Relaxed structures: TaRhNiCu

The amount of Ru in TaRhNiCu was varied, by putting it in place of one Rh atom in cells of 32 and 20 atoms. In each cell the atoms and the lattice relaxed.

TaRhNiCu (I-4m2), relaxed in r2SCAN+SOC:
{"group": "I-4m2", "cell": {"a": 3.815, "c": 7.283}, "sites": [["Cu", "2b", 0, 0, 0.5], ["Ni", "2d", 0, 0.5, 0.75], ["Rh", "2c", 0, 0.5, 0.25], ["Ta", "2a", 0, 0, 0]]}

TaRhNiCu (I-4m2), relaxed in HSE06:
{"group": "I-4m2", "cell": {"a": 3.827, "c": 7.234}, "sites": [["Cu", "2b", 0, 0, 0.5], ["Ni", "2d", 0, 0.5, 0.75], ["Rh", "2c", 0, 0.5, 0.25], ["Ta", "2a", 0, 0, 0]]}

Ru substituting for Rh in TaRhNiCu (I-4m2), 12.5% Ru, relaxed in r2SCAN:
{"group": "I-4m2", "cell": {"a": 7.641, "c": 14.541}, "sites": [["Cu", "8i", 0, 0.2498, 0.3745], ["Cu", "8i", 0, 0.2503, 0.8753], ["Ni", "2a", 0, 0, 0], ["Ni", "2b", 0, 0, 0.5], ["Ni", "4f", 0, 0.5, 0.0002], ["Ni", "8h", 0.2489, 0.2511, 0.75], ["Rh", "2d", 0, 0.5, 0.75], ["Rh", "4e", 0, 0, 0.2498], ["Rh", "8g", 0.2499, 0.2499, 0], ["Ru", "2c", 0, 0.5, 0.25], ["Ta", "8i", 0, 0.2504, 0.6247], ["Ta", "8i", 0, 0.2506, 0.126]]}

Ru substituting for Rh in TaRhNiCu (I-4m2), 12.5% Ru, relaxed in PBEsol:
{"group": "I-4m2", "cell": {"a": 7.594, "c": 14.545}, "sites": [["Cu", "8i", 0, 0.2498, 0.3745], ["Cu", "8i", 0, 0.2503, 0.8753], ["Ni", "2a", 0, 0, 0], ["Ni", "2b", 0, 0, 0.5], ["Ni", "4f", 0, 0.5, 0], ["Ni", "8h", 0.249, 0.251, 0.75], ["Rh", "2d", 0, 0.5, 0.75], ["Rh", "4e", 0, 0, 0.2498], ["Rh", "8g", 0.25, 0.25, 0], ["Ru", "2c", 0, 0.5, 0.25], ["Ta", "8i", 0, 0.2503, 0.6247], ["Ta", "8i", 0, 0.2506, 0.1259]]}

Ru substituting for Rh in TaRhNiCu (I-4m2), 12.5% Ru, relaxed in r2SCAN+SOC:
{"group": "I-4m2", "cell": {"a": 7.641, "c": 14.534}, "sites": [["Cu", "8i", 0, 0.2497, 0.6253], ["Cu", "8i", 0, 0.2502, 0.1245], ["Ni", "2c", 0, 0.5, 0.25], ["Ni", "2d", 0, 0.5, 0.75], ["Ni", "4e", 0, 0, 0.2498], ["Ni", "8g", 0.2489, 0.2489, 0.5], ["Rh", "2b", 0, 0, 0.5], ["Rh", "4f", 0, 0.5, 0.5002], ["Rh", "8h", 0.2499, 0.2501, 0.75], ["Ru", "2a", 0, 0, 0], ["Ta", "8i", 0, 0.2495, 0.876], ["Ta", "8i", 0, 0.2496, 0.3747]]}

Ru substituting for Rh in TaRhNiCu (I-4m2), 12.5% Ru, relaxed in HSE06:
{"group": "I-4m2", "cell": {"a": 7.671, "c": 14.422}, "sites": [["Cu", "8i", 0, 0.2498, 0.3744], ["Cu", "8i", 0, 0.2503, 0.8754], ["Ni", "2a", 0, 0, 0], ["Ni", "2b", 0, 0, 0.5], ["Ni", "4f", 0, 0.5, 0.0005], ["Ni", "8h", 0.2487, 0.2513, 0.75], ["Rh", "2d", 0, 0.5, 0.75], ["Rh", "4e", 0, 0, 0.2498], ["Rh", "8g", 0.2499, 0.2499, 0], ["Ru", "2c", 0, 0.5, 0.25], ["Ta", "8i", 0, 0.2506, 0.6246], ["Ta", "8i", 0, 0.2506, 0.1264]]}

Ru substituting for Rh in TaRhNiCu (I-4m2), 20% Ru, relaxed in r2SCAN:
{"group": "I-4", "cell": {"a": 8.567, "c": 7.236}, "sites": [["Cu", "2b", 0, 0, 0.5], ["Cu", "8g", 0.1002, 0.2996, 0.0015], ["Ni", "2d", 0, 0.5, 0.75], ["Ni", "8g", 0.1003, 0.8016, 0.2495], ["Rh", "8g", 0.0995, 0.7991, 0.7498], ["Ru", "2c", 0, 0.5, 0.25], ["Ta", "2a", 0, 0, 0], ["Ta", "8g", 0.0997, 0.3005, 0.4971]]}

Ru substituting for Rh in TaRhNiCu (I-4m2), 20% Ru, relaxed in PBEsol:
{"group": "I-4", "cell": {"a": 8.507, "c": 7.248}, "sites": [["Cu", "2b", 0, 0, 0.5], ["Cu", "8g", 0.1001, 0.2997, 0.0016], ["Ni", "2d", 0, 0.5, 0.75], ["Ni", "8g", 0.1004, 0.8016, 0.2496], ["Rh", "8g", 0.0996, 0.7991, 0.7498], ["Ru", "2c", 0, 0.5, 0.25], ["Ta", "2a", 0, 0, 0], ["Ta", "8g", 0.0997, 0.3005, 0.4973]]}

Ru substituting for Rh in TaRhNiCu (I-4m2), 20% Ru, relaxed in r2SCAN+SOC:
{"group": "I-4", "cell": {"a": 8.567, "c": 7.231}, "sites": [["Cu", "2b", 0, 0, 0.5], ["Cu", "8g", 0.1002, 0.2996, 0.0014], ["Ni", "2d", 0, 0.5, 0.75], ["Ni", "8g", 0.1003, 0.8016, 0.2495], ["Rh", "8g", 0.0995, 0.7991, 0.7498], ["Ru", "2c", 0, 0.5, 0.25], ["Ta", "2a", 0, 0, 0], ["Ta", "8g", 0.0997, 0.3005, 0.4972]]}

Ru substituting for Rh in TaRhNiCu (I-4m2), 20% Ru, relaxed in HSE06:
{"group": "I-4", "cell": {"a": 8.612, "c": 7.159}, "sites": [["Cu", "2b", 0, 0, 0.5], ["Cu", "8g", 0.1003, 0.2996, 0.0016], ["Ni", "2d", 0, 0.5, 0.75], ["Ni", "8g", 0.1002, 0.8017, 0.2495], ["Rh", "8g", 0.0993, 0.799, 0.7498], ["Ru", "2c", 0, 0.5, 0.25], ["Ta", "2a", 0, 0, 0], ["Ta", "8g", 0.0996, 0.3006, 0.4966]]}
